Relaxed structures: Si3N4

In Si3N4, every Si atom was replaced by Ge or Sn. Each began in the structure of Si3N4, and the atoms and the lattice relaxed within its symmetry.

Sn3N4 (P63/m), relaxed in PBEsol (GPAW):
{"group": "P6_3/m", "cell": {"a": 8.814, "c": 3.429}, "sites": [["N", "2d", "1/3", "2/3", 0.75], ["N", "6h", 0.0119, 0.3289, 0.25], ["Sn", "6h", 0.1547, 0.4082, 0.75]]}
